Relaxed structures: WIr

Films of WIr with (110) faces were cut to different thicknesses. Each has the bulk's composition, and bare surfaces. Indices refer to the conventional cell of the ordered crystal (P4/mmm). On the cubic axes of the simpler crystal in which W and Ir aren't told apart, (110) is of the type {100}. The in-plane lattice was held at the bulk's, and all atoms relaxed.

WIr (P4/mmm), relaxed in r2SCAN (our DFT code):
{"group": "P4/mmm", "cell": {"a": 2.757, "c": 3.916}, "sites": [["Ir", "1d", 0.5, 0.5, 0.5], ["W", "1a", 0, 0, 0]]}

WIr (P4/mmm), relaxed in PBEsol (our DFT code):
{"group": "P4/mmm", "cell": {"a": 2.747, "c": 3.901}, "sites": [["Ir", "1d", 0.5, 0.5, 0.5], ["W", "1a", 0, 0, 0]]}

WIr (P4/mmm), relaxed in GAM (VASP):
{"group": "P4/mmm", "cell": {"a": 2.761, "c": 3.921}, "sites": [["Ir", "1d", 0.5, 0.5, 0.5], ["W", "1a", 0, 0, 0]]}

WIr (P4/mmm), relaxed in r2SCAN+SOC (our DFT code):
{"group": "P4/mmm", "cell": {"a": 2.757, "c": 3.916}, "sites": [["Ir", "1d", 0.5, 0.5, 0.5], ["W", "1a", 0, 0, 0]]}

The (110) surface of WIr (P4/mmm), 5.8 Å film, relaxed in r2SCAN (our DFT code):
6
Lattice="3.9159 0 0 0 3.899 0 0 0 16.8925" pbc="T T F"
W 0 1.95 6.55
Ir 1.958 0 6.59
W 0 0 8.446
Ir 1.958 1.95 8.446
Ir 1.958 0 10.302
W 0 1.95 10.343

The (110) surface of WIr (P4/mmm), 5.8 Å film, relaxed in PBEsol (our DFT code):
6
Lattice="3.9007 0 0 0 3.8849 0 0 0 16.8925" pbc="T T F"
Ir 1.95 0 6.598
W 0 1.942 6.551
W 0 0 8.446
Ir 1.95 1.942 8.446
Ir 1.95 0 10.295
W 0 1.942 10.341

The (110) surface of WIr (P4/mmm), 5.8 Å film, relaxed in GAM (VASP):
6
Lattice="3.9207 0 0 0 3.9048 0 0 0 16.8925" pbc="T T F"
W 0 1.952 6.541
Ir 1.96 0 6.561
W 0 0 8.446
Ir 1.96 1.952 8.446
Ir 1.96 0 10.331
W 0 1.952 10.351

The (110) surface of WIr (P4/mmm), 5.8 Å film, relaxed in r2SCAN+SOC (our DFT code):
6
Lattice="3.9164 0 0 0 3.8986 0 0 0 16.8925" pbc="T T F"
W 0 1.949 6.549
Ir 1.958 0 6.589
W 0 0 8.446
Ir 1.958 1.949 8.446
Ir 1.958 0 10.303
W 0 1.949 10.343

The (110) surface of WIr (P4/mmm), 7.8 Å film, relaxed in r2SCAN (our DFT code):
8
Lattice="3.9159 0 0 0 3.899 0 0 0 18.8387" pbc="T T F"
Ir 1.958 0 6.579
W 0 1.95 6.594
W 0 0 8.366
Ir 1.958 1.95 8.447
Ir 1.958 0 10.392
W 0 1.95 10.472
W 0 0 12.245
Ir 1.958 1.95 12.259

The (110) surface of WIr (P4/mmm), 7.8 Å film, relaxed in PBEsol (our DFT code):
8
Lattice="3.9007 0 0 0 3.8849 0 0 0 18.8387" pbc="T T F"
Ir 1.95 0 6.592
W 0 1.942 6.6
W 0 0 8.378
Ir 1.95 1.942 8.45
Ir 1.95 0 10.388
W 0 1.942 10.461
W 0 0 12.238
Ir 1.95 1.942 12.247

The (110) surface of WIr (P4/mmm), 7.8 Å film, relaxed in GAM (VASP):
8
Lattice="3.9207 0 0 0 3.9048 0 0 0 18.8387" pbc="T T F"
Ir 1.96 0 6.551
W 0 1.952 6.579
W 0 0 8.395
Ir 1.96 1.952 8.446
Ir 1.96 0 10.392
W 0 1.952 10.443
W 0 0 12.26
Ir 1.96 1.952 12.287

The (110) surface of WIr (P4/mmm), 7.8 Å film, relaxed in r2SCAN+SOC (our DFT code):
8
Lattice="3.9164 0 0 0 3.8986 0 0 0 18.8387" pbc="T T F"
Ir 1.958 0 6.581
W 0 1.949 6.587
W 0 0 8.371
Ir 1.958 1.949 8.445
Ir 1.958 0 10.394
W 0 1.949 10.468
W 0 0 12.252
Ir 1.958 1.949 12.258

The (110) surface of WIr (P4/mmm), 9.7 Å film, relaxed in r2SCAN (our DFT code):
10
Lattice="3.9159 0 0 0 3.899 0 0 0 20.7849" pbc="T T F"
Ir 1.958 0 6.576
W 0 1.95 6.59
W 0 0 8.382
Ir 1.958 1.95 8.453
Ir 1.958 0 10.392
W 0 1.95 10.392
Ir 1.958 1.95 12.332
W 0 0 12.403
Ir 1.958 0 14.209
W 0 1.95 14.195

The (110) surface of WIr (P4/mmm), 9.7 Å film, relaxed in PBEsol (our DFT code):
10
Lattice="3.9007 0 0 0 3.8849 0 0 0 20.7849" pbc="T T F"
Ir 1.95 0 6.591
W 0 1.942 6.6
W 0 0 8.392
Ir 1.95 1.942 8.46
Ir 1.95 0 10.392
W 0 1.942 10.392
Ir 1.95 1.942 12.325
W 0 0 12.393
Ir 1.95 0 14.194
W 0 1.942 14.185

The (110) surface of WIr (P4/mmm), 9.7 Å film, relaxed in GAM (VASP):
10
Lattice="3.9207 0 0 0 3.9048 0 0 0 20.7849" pbc="T T F"
Ir 1.96 0 6.543
W 0 1.952 6.575
W 0 0 8.398
Ir 1.96 1.952 8.447
Ir 1.96 0 10.392
W 0 1.952 10.392
Ir 1.96 1.952 12.338
W 0 0 12.386
Ir 1.96 0 14.242
W 0 1.952 14.21

The (110) surface of WIr (P4/mmm), 9.7 Å film, relaxed in r2SCAN+SOC (our DFT code):
10
Lattice="3.9164 0 0 0 3.8986 0 0 0 20.7849" pbc="T T F"
Ir 1.958 0 6.58
W 0 1.949 6.577
W 0 0 8.385
Ir 1.958 1.949 8.451
Ir 1.958 0 10.392
W 0 1.949 10.392
Ir 1.958 1.949 12.334
W 0 0 12.4
Ir 1.958 0 14.205
W 0 1.949 14.208

The (110) surface of WIr (P4/mmm), 11.7 Å film, relaxed in r2SCAN (our DFT code):
12
Lattice="3.9159 0 0 0 3.899 0 0 0 22.7312" pbc="T T F"
Ir 1.958 0 6.583
W 0 1.95 6.588
W 0 0 8.377
Ir 1.958 1.95 8.447
Ir 1.958 0 10.399
W 0 1.95 10.419
W 0 0 12.312
Ir 1.958 1.95 12.332
Ir 1.958 0 14.284
W 0 1.95 14.354
W 0 0 16.143
Ir 1.958 1.95 16.148

The (110) surface of WIr (P4/mmm), 11.7 Å film, relaxed in PBEsol (our DFT code):
12
Lattice="3.9007 0 0 0 3.8849 0 0 0 22.7312" pbc="T T F"
Ir 1.95 0 6.602
W 0 1.942 6.602
W 0 0 8.393
Ir 1.95 1.942 8.457
Ir 1.95 0 10.403
W 0 1.942 10.42
W 0 0 12.311
Ir 1.95 1.942 12.328
Ir 1.95 0 14.274
W 0 1.942 14.338
W 0 0 16.129
Ir 1.95 1.942 16.129

The (110) surface of WIr (P4/mmm), 11.7 Å film, relaxed in GAM (VASP):
12
Lattice="3.9207 0 0 0 3.9048 0 0 0 22.7312" pbc="T T F"
Ir 1.96 0 6.546
W 0 1.952 6.571
W 0 0 8.397
Ir 1.96 1.952 8.441
Ir 1.96 0 10.395
W 0 1.952 10.403
W 0 0 12.328
Ir 1.96 1.952 12.336
Ir 1.96 0 14.291
W 0 1.952 14.334
W 0 0 16.16
Ir 1.96 1.952 16.185

The (110) surface of WIr (P4/mmm), 11.7 Å film, relaxed in r2SCAN+SOC (our DFT code):
12
Lattice="3.9164 0 0 0 3.8986 0 0 0 22.7312" pbc="T T F"
Ir 1.958 0 6.584
W 0 1.949 6.58
W 0 0 8.383
Ir 1.958 1.949 8.446
Ir 1.958 0 10.399
W 0 1.949 10.415
W 0 0 12.317
Ir 1.958 1.949 12.332
Ir 1.958 0 14.285
W 0 1.949 14.348
Ir 1.958 1.949 16.147
W 0 0 16.151
